Relaxed structures: Sn3BiTe4

Films of Sn3BiTe4 with (10-10) faces were cut to different thicknesses. Each has the bulk's composition, and bare surfaces. Indices refer to the conventional cell of the ordered crystal (R-3m). On the cubic axes of the simpler crystal in which Sn and Bi aren't told apart, (10-10) is of the type {211}. The in-plane lattice was held at the bulk's, and all atoms relaxed.

The (10-10) surface of Sn3BiTe4 (R-3m), 4.0 Å film, relaxed in r2SCAN:
24
Lattice="4.6202 0 0 0 42.1818 0 0 0 15.642" pbc="T T F"
Te 2.31 7.526 5.729
Te 2.31 29.701 6.246
Sn 2.31 25.684 6.725
Bi 2.31 13.894 6.782
Sn 2.31 33.5 6.815
Sn 0 18.199 6.981
Te 0 23.426 6.953
Sn 2.31 4.999 7.389
Te 2.31 39.868 7.412
Te 0 1.587 7.622
Te 2.31 36.298 7.685
Sn 0 7.03 7.821
Bi 0 28.121 7.821
Te 0 12.474 8.02
Te 2.31 19.944 7.957
Te 2.31 16.375 8.23
Sn 2.31 9.061 8.253
Te 0 32.816 8.689
Sn 0 38.043 8.661
Sn 2.31 22.742 8.827
Bi 2.31 0.167 8.86
Sn 2.31 30.558 8.917
Te 2.31 26.541 9.396
Te 2.31 6.535 9.913

The (10-10) surface of Sn3BiTe4 (R-3m), 4.0 Å film, relaxed in PBEsol:
24
Lattice="4.5765 0 0 0 41.4307 0 0 0 15.642" pbc="T T F"
Te 2.288 7.312 5.732
Te 2.288 29.289 6.352
Sn 2.288 25.346 6.542
Te 0 23.1 6.723
Bi 2.288 13.31 6.945
Sn 2.288 32.749 7.045
Sn 0 17.787 7.189
Te 2.288 39.389 7.366
Sn 2.288 4.801 7.496
Te 2.288 35.741 7.514
Te 0 2.08 7.575
Sn 0 6.905 7.821
Bi 0 27.62 7.821
Sn 2.288 9.009 8.146
Te 0 11.73 8.067
Te 2.288 19.5 8.128
Te 2.288 15.852 8.276
Sn 0 37.454 8.453
Sn 2.288 22.492 8.597
Bi 2.288 0.5 8.697
Te 0 32.141 8.919
Sn 2.288 29.895 9.1
Te 2.288 25.951 9.29
Te 2.288 6.498 9.91

The (10-10) surface of Sn3BiTe4 (R-3m), 5.3 Å film, relaxed in r2SCAN:
32
Lattice="4.6202 0 0 0 42.1818 0 0 0 16.963" pbc="T T F"
Te 2.31 7.396 5.971
Te 2.31 39.886 6.522
Sn 2.31 3.462 6.786
Te 2.31 30.124 6.817
Sn 2.31 35.791 6.947
Sn 2.31 25.794 7.042
Te 0 1.488 7.133
Te 0 33.832 7.204
Sn 0 6.065 7.338
Te 2.31 20.119 7.39
Te 0 23.883 7.399
Te 2.31 15.631 7.453
Bi 2.31 12.366 7.747
Sn 0 38.393 7.745
Bi 0 28.672 8.05
Sn 2.31 9.212 8.236
Sn 0 18.909 8.727
Bi 2.31 41.631 8.913
Bi 0 15.756 9.216
Sn 2.31 31.91 9.218
Te 0 12.49 9.509
Te 2.31 4.238 9.564
Te 0 8.002 9.573
Sn 2.31 22.057 9.625
Te 2.31 26.633 9.83
Te 2.31 36.471 9.759
Sn 0 2.327 9.921
Sn 0 34.512 10.016
Te 0 40.179 10.146
Sn 0 24.659 10.177
Te 0 30.417 10.441
Te 0 20.725 10.992

The (10-10) surface of Sn3BiTe4 (R-3m), 5.3 Å film, relaxed in PBEsol:
32
Lattice="4.5765 0 0 0 41.4307 0 0 0 16.963" pbc="T T F"
Te 2.288 7.053 6.081
Te 2.288 39.056 6.54
Sn 2.288 3.384 6.794
Te 2.288 29.572 6.832
Sn 2.288 35.191 6.973
Te 0 1.373 7.085
Sn 2.288 25.459 7.096
Te 0 33.202 7.188
Te 2.288 19.767 7.331
Te 0 23.515 7.391
Sn 0 5.789 7.527
Te 2.288 15.376 7.468
Bi 2.288 12.145 7.727
Sn 0 37.609 7.828
Bi 0 28.13 8.127
Sn 2.288 8.998 8.223
Sn 0 18.622 8.74
Bi 2.288 40.921 8.836
Sn 2.288 31.442 9.135
Bi 0 15.476 9.236
Sn 2.288 21.832 9.436
Te 0 12.245 9.495
Te 2.288 4.106 9.571
Te 0 7.854 9.632
Te 2.288 35.849 9.775
Sn 0 2.161 9.867
Te 2.288 26.248 9.878
Sn 0 33.86 9.99
Te 0 39.479 10.131
Sn 0 24.236 10.169
Te 0 29.995 10.423
Te 0 20.567 10.882

The (10-10) surface of Sn3BiTe4 (R-3m), 6.6 Å film, relaxed in r2SCAN:
40
Lattice="4.6202 0 0 0 42.1818 0 0 0 18.284" pbc="T T F"
Sn 2.31 34.812 5.346
Te 2.31 30.107 5.45
Te 2.31 42.005 6.09
Sn 2.31 23.846 6.2
Sn 0 40.087 6.219
Te 2.31 37.474 6.393
Bi 0 28.608 6.669
Te 0 33.649 6.875
Te 2.31 18.717 6.969
Te 0 22.178 7.137
Bi 2.31 15.744 7.437
Te 2.31 8.434 7.71
Te 2.31 26.292 7.83
Sn 2.31 31.565 8.326
Sn 0 17.552 8.627
Sn 0 6.989 8.913
Te 0 12.352 8.936
Te 0 2.283 9.046
Bi 2.31 0 9.142
Sn 2.31 4.456 9.111
Sn 2.31 21.091 9.142
Sn 2.31 37.726 9.173
Te 0 39.899 9.238
Te 0 29.83 9.348
Sn 0 35.192 9.371
Sn 0 24.63 9.657
Sn 2.31 10.616 9.958
Te 2.31 15.89 10.454
Te 2.31 33.748 10.574
Bi 2.31 26.437 10.847
Te 0 20.003 11.147
Te 2.31 23.465 11.315
Te 0 8.533 11.409
Bi 0 13.574 11.615
Te 2.31 4.707 11.891
Sn 0 2.095 12.065
Sn 2.31 18.336 12.084
Te 2.31 0.177 12.194
Te 2.31 12.075 12.834
Sn 2.31 7.37 12.938

The (10-10) surface of Sn3BiTe4 (R-3m), 6.6 Å film, relaxed in PBEsol:
40
Lattice="4.5765 0 0 0 41.4307 0 0 0 18.284" pbc="T T F"
Te 2.288 30.061 5.658
Sn 2.288 33.915 5.679
Sn 2.288 23.297 6.123
Te 2.288 40.984 6.146
Sn 0 39.085 6.493
Bi 0 28.343 6.611
Te 2.288 36.623 6.71
Te 0 21.701 7.179
Te 0 32.89 7.278
Te 2.288 18.149 7.38
Te 2.288 25.962 7.417
Te 2.288 8.196 7.461
Bi 2.288 15.075 7.94
Sn 0 6.771 8.687
Sn 2.288 30.987 8.67
Te 0 2.236 8.792
Sn 2.288 4.378 8.808
Te 0 12.374 8.837
Sn 0 17.097 9.035
Bi 2.288 0 9.142
Sn 2.288 20.715 9.142
Sn 0 24.334 9.249
Te 0 29.057 9.447
Sn 2.288 37.053 9.476
Te 0 39.195 9.492
Sn 2.288 10.444 9.614
Sn 0 34.659 9.597
Bi 2.288 26.356 10.344
Te 2.288 33.235 10.823
Te 2.288 15.468 10.867
Te 2.288 23.282 10.904
Te 0 8.54 11.006
Te 0 19.729 11.105
Te 2.288 4.807 11.574
Bi 0 13.088 11.673
Sn 0 2.346 11.791
Te 2.288 0.446 12.138
Sn 2.288 18.134 12.161
Sn 2.288 7.516 12.605
Te 2.288 11.37 12.626
